Trigonal Cs2BaTiS4 from first principles

Cs2BaTiS4 was built from Cs2BaHfS4 (P-3m1; itself made from CsTmS2 by substitution) by replacing Hf by Ti.

How was it computed?
We optimised the atoms and lattice with plane-wave PBE in VASP, keeping the symmetry. We then ran PBEsol (GPAW) on the result. For comparison we relaxed it with the machine-learned potential PET-OMat-S.

Computing times, on virtual CPUs of a shared server
Method | k-points | One run
PBE (VASP) | 11×11×2 | not given
PBEsol (GPAW) | 11×11×2 | 9.5 min on 4 CPUs
PET-OMat-S | n/a | under 1 s on 1 CPU
One run is the wall time to compute the 8-atom cell from scratch, at fixed geometry with those k-points, plus any analysis of its bands, orbitals and charges, which differs between methods.

A machine-learned potential finds that this structure, once disturbed, distorts and gains at least 149 meV per atom. The formation energy's elemental references include the S8 molecule. The spins were started parallel, and another order may lie lower.

What does the calculation predict?
Method | Formation energy (eV/atom) | Spin moment per atom (μB) | Volume per atom (Å³) | Bulk modulus (GPa)
PBE | −1.151 | 0.08 | 30.31 | n/a
PET-OMat-S | −1.165 | n/a | 30.14 | 29
PBEsol | n/a | 0.08 | n/a | n/a

It has no band gap in PBE, and the states at the Fermi level are mainly S p and Ti d.

What is known of its stability?
At 0 K, PET-OMat-S finds it unstable, with imaginary vibration at the zone centre (down to 79i cm⁻¹).

Where are the atoms?
data_Cs2BaTiS4
_symmetry_space_group_name_H-M 'P-3m1'
_symmetry_Int_Tables_number 164
_cell_length_a 4.096
_cell_length_b 4.096
_cell_length_c 16.691
_cell_angle_alpha 90
_cell_angle_beta 90
_cell_angle_gamma 120
loop_
_atom_site_label
_atom_site_fract_x
_atom_site_fract_y
_atom_site_fract_z
S1 0.3333 0.6667 0.0683
S2 0.3333 0.6667 0.3796
Cs1 0.6667 0.3333 0.2398
Ba1 0 0 0.5
Ti1 0 0 0